Relaxed structures: TiO2

In TiO2, one Ti atom in 8 was replaced by Si, V or Nb. All runs used one cell of 24 atoms, in which the atoms and the lattice relaxed.

Si substituting for Ti in TiO2 (P42/mnm), 1 in 8, relaxed in PBEsol (GPAW):
{"group": "Immm", "cell": {"a": 6.427, "b": 6.444, "c": 11.679}, "sites": [["O", "4g", 0, 0.1981, 0], ["O", "4h", 0, 0.2054, 0.5], ["O", "8l", 0, 0.1955, 0.2491], ["O", "8m", 0.1877, 0.5, 0.3864], ["O", "8m", 0.1958, 0.5, 0.1273], ["Si", "2b", 0, 0.5, 0.5], ["Ti", "2d", 0, 0.5, 0], ["Ti", "4i", 0, 0, 0.1239], ["Ti", "4i", 0, 0, 0.3764], ["Ti", "4j", 0, 0.5, 0.2534]]}

V substituting for Ti in TiO2 (P42/mnm), 1 in 8, spin-polarized, relaxed in PBEsol (GPAW):
24
Lattice="4.615 -4.614 -0.0003 4.5847 4.5837 0.0001 -4.6 0.0154 5.8775" pbc="T T T"
O 3.723 -3.728 0.016
V 6.767 -2.185 0.01
O 5.531 -0.953 0.02
O 0.912 -0.92 0.013
O 3.688 0.892 0.017
Ti 6.939 2.203 0.012
O 3.204 -1.41 1.485
Ti 0.051 -0.059 1.461
Ti 4.488 0.075 1.513
O 1.391 1.388 1.469
O 5.989 1.372 1.486
O 3.188 3.188 1.469
O 5.491 -0.914 2.942
O -0.911 0.905 2.934
Ti 2.237 2.335 2.92
Ti 2.264 -2.271 2.984
O 0.895 -0.903 2.972
O 3.685 0.893 2.973
O 1.42 -3.223 4.443
O -1.395 -1.394 4.425
O 3.216 -1.425 4.442
Ti 4.628 -0.048 4.433
Ti -0.117 0.093 4.384
O 1.389 1.386 4.424

Nb substituting for Ti in TiO2 (P42/mnm), 1 in 8, spin-polarized, relaxed in PBEsol (GPAW):
{"group": "Immm", "cell": {"a": 6.532, "b": 6.558, "c": 11.828}, "sites": [["Nb", "2d", 0, 0.5, 0], ["O", "4e", 0.1954, 0, 0], ["O", "4f", 0.1956, 0, 0.5], ["O", "8l", 0, 0.3026, 0.1259], ["O", "8l", 0, 0.3033, 0.3755], ["O", "8m", 0.1962, 0, 0.2504], ["Ti", "2b", 0, 0.5, 0.5], ["Ti", "4i", 0, 0, 0.1244], ["Ti", "4i", 0, 0, 0.3719], ["Ti", "4j", 0, 0.5, 0.2553]]}
